Relaxed structures: BaPt2InSn

One point defect at a time was put into BaPt2InSn: Sn-on-In antisite; C interstitial. The perfect cell has 30 atoms. Its lattice was held, and the atoms relaxed.

BaPt2InSn (P-1), relaxed in r2SCAN:
{"group": "P-1", "cell": {"a": 4.706, "b": 4.889, "c": 10.614, "alpha": 87.56, "beta": 90.0, "gamma": 90.0}, "sites": [["Ba", "2i", 0.2505, 0.2345, 0.755], ["In", "2i", 0.2502, 0.7554, 0.4978], ["Pt", "2i", 0.2499, 0.2686, 0.3669], ["Pt", "2i", 0.2507, 0.8196, 0.996], ["Sn", "2i", 0.2491, 0.3057, 0.1113]]}

BaPt2InSn (P-1), relaxed in PBEsol:
{"group": "P-1", "cell": {"a": 4.654, "b": 4.85, "c": 10.542, "alpha": 87.31, "beta": 90.0, "gamma": 90.0}, "sites": [["Ba", "2i", 0.2503, 0.2333, 0.7547], ["In", "2i", 0.2502, 0.7556, 0.4971], ["Pt", "2i", 0.2499, 0.27, 0.3665], ["Pt", "2i", 0.2503, 0.8228, 0.9963], ["Sn", "2i", 0.2495, 0.3096, 0.1122]]}

A neutral Sn-on-In antisite in BaPt2InSn (P-1), 30-atom cell, relaxed in r2SCAN:
30
Lattice="-4.8888 4.7056 -0.0043 -4.8888 -9.4112 -0.0043 4.4273 0 10.6086" pbc="T T T"
Pt -5.764 -5.888 0.026
Pt -5.778 -1.18 0.05
Pt -0.876 -1.17 0.041
Sn -6.43 -3.545 1.185
Sn -1.55 -3.519 1.185
Sn -1.548 1.177 1.17
Ba -3.846 -5.891 2.593
Ba -3.871 -1.168 2.599
Ba -3.857 3.525 2.598
Pt -1.48 -3.562 3.905
Pt -6.375 -3.493 3.907
Pt -1.482 1.175 3.884
In -6.301 -5.867 5.311
Sn -1.428 -5.879 5.326
In -3.921 -3.529 5.277
In -1.451 -1.193 5.32
In -3.907 1.191 5.277
In 0.948 1.161 5.279
Pt -3.844 -5.886 6.699
Pt -3.903 -1.173 6.699
Pt 1.016 -1.178 6.72
Ba -1.498 -8.234 8.002
Ba -1.488 -3.529 8.005
Ba -1.487 1.18 7.998
Sn -3.801 -5.881 9.417
Sn -3.795 -1.169 9.41
Sn 1.086 -1.179 9.432
Pt -4.458 -3.523 10.556
Pt 0.42 -3.53 10.569
Pt 0.413 1.174 10.562

A neutral Sn-on-In antisite in BaPt2InSn (P-1), 30-atom cell, relaxed in PBEsol:
30
Lattice="-4.8499 4.654 0.0062 -4.8499 -9.3079 0.0062 4.3692 0 10.5248" pbc="T T T"
Pt -5.706 -5.821 0.035
Pt -0.856 -1.158 0.039
Pt -5.717 -1.165 0.059
Sn -6.4 -3.504 1.201
Sn -1.558 -3.481 1.192
Sn -1.557 1.165 1.175
Ba -3.832 -5.826 2.585
Ba -3.85 -1.155 2.592
Ba -3.839 3.487 2.589
Pt -6.34 -3.455 3.889
Pt -1.481 -3.523 3.877
Pt -1.485 1.161 3.855
In -3.901 -3.49 5.242
In 0.929 1.148 5.233
In -3.886 1.179 5.242
In -6.264 -5.805 5.294
Sn -1.428 -5.815 5.298
In -1.447 -1.178 5.292
Pt -3.82 -5.822 6.663
Pt -3.88 -1.158 6.665
Pt 1.001 -1.165 6.675
Ba -1.496 -8.146 7.946
Ba -1.486 1.167 7.943
Ba -1.486 -3.488 7.95
Sn -3.773 -5.818 9.347
Sn -3.768 -1.158 9.344
Sn 1.075 -1.167 9.354
Pt -4.46 -3.487 10.495
Pt 0.38 -3.493 10.498
Pt 0.373 1.161 10.49

A neutral C interstitial in BaPt2InSn (P-1), 30-atom cell, relaxed in r2SCAN:
{"group": "P-1", "cell": {"a": 6.786, "b": 10.605, "c": 11.495, "alpha": 100.25, "beta": 106.15, "gamma": 106.46}, "sites": [["Ba", "2i", 0.0977, 0.4228, 0.2481], ["Ba", "2i", 0.249, 0.2486, 0.7597], ["Ba", "2i", 0.425, 0.0817, 0.2487], ["C", "1c", 0, 0.5, 0], ["In", "2i", 0.0843, 0.6748, 0.4965], ["In", "2i", 0.2471, 0.9992, 0.5023], ["In", "2i", 0.4157, 0.3283, 0.499], ["Pt", "2i", 0.0053, 0.1236, 0.3651], ["Pt", "2i", 0.1309, 0.1932, 0.0026], ["Pt", "2i", 0.2794, 0.4868, 0.0024], ["Pt", "2i", 0.3161, 0.5353, 0.617], ["Pt", "2i", 0.3378, 0.796, 0.3655], ["Pt", "2i", 0.4559, 0.8589, 0.9931], ["Sn", "2i", 0.1344, 0.9475, 0.8882], ["Sn", "2i", 0.1974, 0.7302, 0.1126], ["Sn", "2i", 0.462, 0.6245, 0.865]]}

A neutral C interstitial in BaPt2InSn (P-1), 30-atom cell, relaxed in PBEsol:
{"group": "P-1", "cell": {"a": 6.722, "b": 10.496, "c": 11.396, "alpha": 100.17, "beta": 106.01, "gamma": 106.3}, "sites": [["Ba", "2i", 0.1006, 0.424, 0.2494], ["Ba", "2i", 0.2483, 0.2475, 0.7593], ["Ba", "2i", 0.4258, 0.081, 0.2486], ["C", "1c", 0, 0.5, 0], ["In", "2i", 0.0843, 0.6764, 0.4961], ["In", "2i", 0.2477, 0.9997, 0.5032], ["In", "2i", 0.4144, 0.3264, 0.4978], ["Pt", "2i", 0.005, 0.1226, 0.3634], ["Pt", "2i", 0.1356, 0.1963, 0.0034], ["Pt", "2i", 0.28, 0.4857, 0.0025], ["Pt", "2i", 0.3136, 0.5342, 0.6144], ["Pt", "2i", 0.3382, 0.7968, 0.3646], ["Pt", "2i", 0.4577, 0.8591, 0.993], ["Sn", "2i", 0.1312, 0.9465, 0.8889], ["Sn", "2i", 0.1988, 0.7305, 0.1127], ["Sn", "2i", 0.4564, 0.6229, 0.8613]]}
